Relaxed structures: Fe4Ir2GaGe

In Fe4Ir2GaGe, every Ge atom was replaced by Si or Sn. Each began in the structure of Fe4Ir2GaGe, and the atoms and the lattice relaxed within its symmetry.

Fe4Ir2GaGe (P-4m2), spin-polarized, relaxed in r2SCAN:
{"group": "P-4m2", "cell": {"a": 4.182, "c": 5.912}, "sites": [["Fe", "1a", 0, 0, 0], ["Fe", "1c", 0.5, 0.5, 0.5], ["Fe", "2g", 0, 0.5, 0.2502], ["Ga", "1b", 0.5, 0.5, 0], ["Ge", "1d", 0, 0, 0.5], ["Ir", "2g", 0, 0.5, 0.7461]]}

Fe4Ir2GaGe (P-4m2), spin-polarized, relaxed in HSEsol:
{"group": "P-4m2", "cell": {"a": 4.244, "c": 5.767}, "sites": [["Fe", "1a", 0, 0, 0], ["Fe", "1c", 0.5, 0.5, 0.5], ["Fe", "2g", 0, 0.5, 0.2441], ["Ga", "1b", 0.5, 0.5, 0], ["Ge", "1d", 0, 0, 0.5], ["Ir", "2g", 0, 0.5, 0.7393]]}

Fe4Ir2GaGe (P-4m2), spin-polarized, relaxed in HSE06:
{"group": "P-4m2", "cell": {"a": 4.293, "c": 5.822}, "sites": [["Fe", "1a", 0, 0, 0], ["Fe", "1c", 0.5, 0.5, 0.5], ["Fe", "2g", 0, 0.5, 0.2439], ["Ga", "1b", 0.5, 0.5, 0], ["Ge", "1d", 0, 0, 0.5], ["Ir", "2g", 0, 0.5, 0.7376]]}

Fe4Ir2GaSi (P-4m2), spin-polarized, relaxed in PBEsol:
{"group": "P-4m2", "cell": {"a": 4.091, "c": 5.829}, "sites": [["Fe", "1a", 0, 0, 0], ["Fe", "1c", 0.5, 0.5, 0.5], ["Fe", "2g", 0, 0.5, 0.256], ["Ga", "1b", 0.5, 0.5, 0], ["Ir", "2g", 0, 0.5, 0.741], ["Si", "1d", 0, 0, 0.5]]}

Fe4Ir2GaSi (P-4m2), spin-polarized, relaxed in HSEsol:
{"group": "P-4m2", "cell": {"a": 4.194, "c": 5.756}, "sites": [["Fe", "1a", 0, 0, 0], ["Fe", "1c", 0.5, 0.5, 0.5], ["Fe", "2g", 0, 0.5, 0.2484], ["Ga", "1b", 0.5, 0.5, 0], ["Ir", "2g", 0, 0.5, 0.7337], ["Si", "1d", 0, 0, 0.5]]}

Fe4Ir2GaSi (P-4m2), spin-polarized, relaxed in HSE06:
{"group": "P-4m2", "cell": {"a": 4.242, "c": 5.813}, "sites": [["Fe", "1a", 0, 0, 0], ["Fe", "1c", 0.5, 0.5, 0.5], ["Fe", "2g", 0, 0.5, 0.248], ["Ga", "1b", 0.5, 0.5, 0], ["Ir", "2g", 0, 0.5, 0.7321], ["Si", "1d", 0, 0, 0.5]]}

Fe4Ir2GaSn (P-4m2), spin-polarized, relaxed in PBEsol:
{"group": "P-4m2", "cell": {"a": 4.128, "c": 6.253}, "sites": [["Fe", "1a", 0, 0, 0], ["Fe", "1c", 0.5, 0.5, 0.5], ["Fe", "2g", 0, 0.5, 0.2379], ["Ga", "1b", 0.5, 0.5, 0], ["Ir", "2g", 0, 0.5, 0.7644], ["Sn", "1d", 0, 0, 0.5]]}

Fe4Ir2GaSn (P-4m2), spin-polarized, relaxed in HSEsol:
{"group": "P-4m2", "cell": {"a": 4.305, "c": 5.935}, "sites": [["Fe", "1a", 0, 0, 0], ["Fe", "1c", 0.5, 0.5, 0.5], ["Fe", "2g", 0, 0.5, 0.2321], ["Ga", "1b", 0.5, 0.5, 0], ["Ir", "2g", 0, 0.5, 0.7562], ["Sn", "1d", 0, 0, 0.5]]}

Fe4Ir2GaSn (P-4m2), spin-polarized, relaxed in HSE06:
{"group": "P-4m2", "cell": {"a": 4.364, "c": 5.976}, "sites": [["Fe", "1a", 0, 0, 0], ["Fe", "1c", 0.5, 0.5, 0.5], ["Fe", "2g", 0, 0.5, 0.2311], ["Ga", "1b", 0.5, 0.5, 0], ["Ir", "2g", 0, 0.5, 0.7522], ["Sn", "1d", 0, 0, 0.5]]}

Fe4Ir2GaSn (P-4m2), held on the lattice of Fe4Ir2GaGe, spin-polarized, relaxed in r2SCAN:
{"group": "P-4m2", "cell": {"a": 4.182, "c": 5.911}, "sites": [["Fe", "1a", 0, 0, 0], ["Fe", "1c", 0.5, 0.5, 0.5], ["Fe", "2g", 0, 0.5, 0.2393], ["Ga", "1b", 0.5, 0.5, 0], ["Ir", "2g", 0, 0.5, 0.7621], ["Sn", "1d", 0, 0, 0.5]]}

Fe4Ir2GaSn (P-4m2), held on the lattice of Fe4Ir2GaGe, spin-polarized, relaxed in PBEsol:
{"group": "P-4m2", "cell": {"a": 4.137, "c": 5.842}, "sites": [["Fe", "1a", 0, 0, 0], ["Fe", "1c", 0.5, 0.5, 0.5], ["Fe", "2g", 0, 0.5, 0.2406], ["Ga", "1b", 0.5, 0.5, 0], ["Ir", "2g", 0, 0.5, 0.7632], ["Sn", "1d", 0, 0, 0.5]]}

Fe4Ir2GaSn (P-4m2), held on the lattice of Fe4Ir2GaGe, spin-polarized, relaxed in HSEsol:
{"group": "P-4m2", "cell": {"a": 4.244, "c": 5.767}, "sites": [["Fe", "1a", 0, 0, 0], ["Fe", "1c", 0.5, 0.5, 0.5], ["Fe", "2g", 0, 0.5, 0.2354], ["Ga", "1b", 0.5, 0.5, 0], ["Ir", "2g", 0, 0.5, 0.7574], ["Sn", "1d", 0, 0, 0.5]]}

Fe4Ir2GaSn (P-4m2), held on the lattice of Fe4Ir2GaGe, spin-polarized, relaxed in HSE06:
{"group": "P-4m2", "cell": {"a": 4.293, "c": 5.823}, "sites": [["Fe", "1a", 0, 0, 0], ["Fe", "1c", 0.5, 0.5, 0.5], ["Fe", "2g", 0, 0.5, 0.2347], ["Ga", "1b", 0.5, 0.5, 0], ["Ir", "2g", 0, 0.5, 0.7568], ["Sn", "1d", 0, 0, 0.5]]}
